Relaxed structures: Ga3AlAs4

In Ga3AlAs4, one As atom in 16 (site 1 of 4) was replaced by C, Si or Bi. All runs used one cell of 32 atoms, in which the atoms and the lattice relaxed.

C substituting for As (site 1 of 4) in Ga3AlAs4 (P3m1), 1 in 16, relaxed in r2SCAN (VASP):
{"group": "P3m1", "cell": {"a": 7.892, "c": 13.042}, "sites": [["Al", "1a", 0, 0, 0.501], ["Al", "3d", 0.0031, 0.5015, 0.495], ["As", "1a", 0, 0, 0.688], ["As", "1c", "2/3", "1/3", 0.4354], ["As", "1c", "2/3", "1/3", 0.9348], ["As", "3d", 0.0033, 0.5017, 0.6853], ["As", "3d", 0.0046, 0.5023, 0.1884], ["As", "3d", 0.1623, 0.3247, 0.9426], ["As", "3d", 0.1641, 0.3281, 0.4305], ["C", "1a", 0, 0, 0.1876], ["Ga", "1a", 0, 0, 0.0316], ["Ga", "1c", "2/3", "1/3", 0.2468], ["Ga", "1c", "2/3", "1/3", 0.7478], ["Ga", "3d", 0, 0.5, 0.0029], ["Ga", "3d", 0.1427, 0.2854, 0.2403], ["Ga", "3d", 0.1657, 0.3314, 0.7547]]}

C substituting for As (site 1 of 4) in Ga3AlAs4 (P3m1), 1 in 16, relaxed in PBEsol (GPAW):
{"group": "P3m1", "cell": {"a": 7.914, "c": 13.075}, "sites": [["Al", "1a", 0, 0, 0.501], ["Al", "3d", 0.0032, 0.5016, 0.4949], ["As", "1a", 0, 0, 0.6876], ["As", "1c", "2/3", "1/3", 0.4354], ["As", "1c", "2/3", "1/3", 0.9349], ["As", "3d", 0.0036, 0.5018, 0.6849], ["As", "3d", 0.006, 0.503, 0.1892], ["As", "3d", 0.1619, 0.3239, 0.9426], ["As", "3d", 0.1641, 0.3281, 0.4303], ["C", "1a", 0, 0, 0.188], ["Ga", "1a", 0, 0, 0.0314], ["Ga", "1c", "2/3", "1/3", 0.2463], ["Ga", "1c", "2/3", "1/3", 0.7476], ["Ga", "3d", 0.0003, 0.5002, 0.0031], ["Ga", "3d", 0.1429, 0.2857, 0.2402], ["Ga", "3d", 0.1657, 0.3315, 0.7547]]}

Si substituting for As (site 1 of 4) in Ga3AlAs4 (P3m1), 1 in 16, relaxed in r2SCAN (VASP):
{"group": "P3m1", "cell": {"a": 7.979, "c": 13.203}, "sites": [["Al", "1a", 0, 0, 0.4996], ["Al", "3d", 0.5003, 0.0007, 0.4994], ["As", "1a", 0, 0, 0.6865], ["As", "1c", "2/3", "1/3", 0.4353], ["As", "1c", "2/3", "1/3", 0.9379], ["As", "3d", 0.0029, 0.5015, 0.187], ["As", "3d", 0.1659, 0.3319, 0.9361], ["As", "3d", 0.1672, 0.3343, 0.4371], ["As", "3d", 0.5004, 0.0008, 0.6862], ["Ga", "1a", 0, 0, 0.0055], ["Ga", "1c", "2/3", "1/3", 0.2481], ["Ga", "1c", "2/3", "1/3", 0.7515], ["Ga", "3d", 0.0015, 0.5008, 0.0006], ["Ga", "3d", 0.1623, 0.3246, 0.2506], ["Ga", "3d", 0.167, 0.3339, 0.7504], ["Si", "1a", 0, 0, 0.1856]]}

Si substituting for As (site 1 of 4) in Ga3AlAs4 (P3m1), 1 in 16, relaxed in PBEsol (GPAW):
{"group": "P3m1", "cell": {"a": 8.008, "c": 13.227}, "sites": [["Al", "1a", 0, 0, 0.4994], ["Al", "3d", 0.5004, 0.0008, 0.4993], ["As", "1a", 0, 0, 0.6862], ["As", "1c", "2/3", "1/3", 0.4355], ["As", "1c", "2/3", "1/3", 0.9382], ["As", "3d", 0.0032, 0.5016, 0.1875], ["As", "3d", 0.1659, 0.3319, 0.9361], ["As", "3d", 0.1672, 0.3344, 0.4374], ["As", "3d", 0.5005, 0.001, 0.686], ["Ga", "1a", 0, 0, 0.005], ["Ga", "1c", "2/3", "1/3", 0.248], ["Ga", "1c", "2/3", "1/3", 0.7515], ["Ga", "3d", 0.0017, 0.5008, 0.0008], ["Ga", "3d", 0.1623, 0.3246, 0.2504], ["Ga", "3d", 0.167, 0.3341, 0.75], ["Si", "1a", 0, 0, 0.1858]]}

Bi substituting for As (site 1 of 4) in Ga3AlAs4 (P3m1), 1 in 16, relaxed in r2SCAN (VASP):
{"group": "P3m1", "cell": {"a": 8.058, "c": 13.263}, "sites": [["Al", "1a", 0, 0, 0.4989], ["Al", "3d", 0.5008, 0.0015, 0.501], ["As", "1a", 0, 0, 0.6862], ["As", "1c", "2/3", "1/3", 0.4372], ["As", "1c", "2/3", "1/3", 0.9394], ["As", "3d", 0.0008, 0.5004, 0.1878], ["As", "3d", 0.168, 0.3361, 0.4408], ["As", "3d", 0.1687, 0.3375, 0.9334], ["As", "3d", 0.5012, 0.0025, 0.6868], ["Bi", "1a", 0, 0, 0.184], ["Ga", "1a", 0, 0, 0.984], ["Ga", "1c", "2/3", "1/3", 0.2507], ["Ga", "1c", "2/3", "1/3", 0.7526], ["Ga", "3d", 0.0011, 0.5005, 0.0003], ["Ga", "3d", 0.1678, 0.3355, 0.7477], ["Ga", "3d", 0.175, 0.35, 0.2553]]}

Bi substituting for As (site 1 of 4) in Ga3AlAs4 (P3m1), 1 in 16, relaxed in PBEsol (GPAW):
{"group": "P3m1", "cell": {"a": 8.081, "c": 13.285}, "sites": [["Al", "1a", 0, 0, 0.4988], ["Al", "3d", 0.5009, 0.0017, 0.5009], ["As", "1a", 0, 0, 0.6862], ["As", "1c", "2/3", "1/3", 0.4372], ["As", "1c", "2/3", "1/3", 0.9396], ["As", "3d", 0.0006, 0.5003, 0.1878], ["As", "3d", 0.168, 0.336, 0.4411], ["As", "3d", 0.1689, 0.3378, 0.9334], ["As", "3d", 0.5014, 0.0028, 0.6866], ["Bi", "1a", 0, 0, 0.1839], ["Ga", "1a", 0, 0, 0.9842], ["Ga", "1c", "2/3", "1/3", 0.2505], ["Ga", "1c", "2/3", "1/3", 0.7527], ["Ga", "3d", 0.0012, 0.5006, 0.0004], ["Ga", "3d", 0.1678, 0.3356, 0.7474], ["Ga", "3d", 0.1746, 0.3491, 0.2553]]}
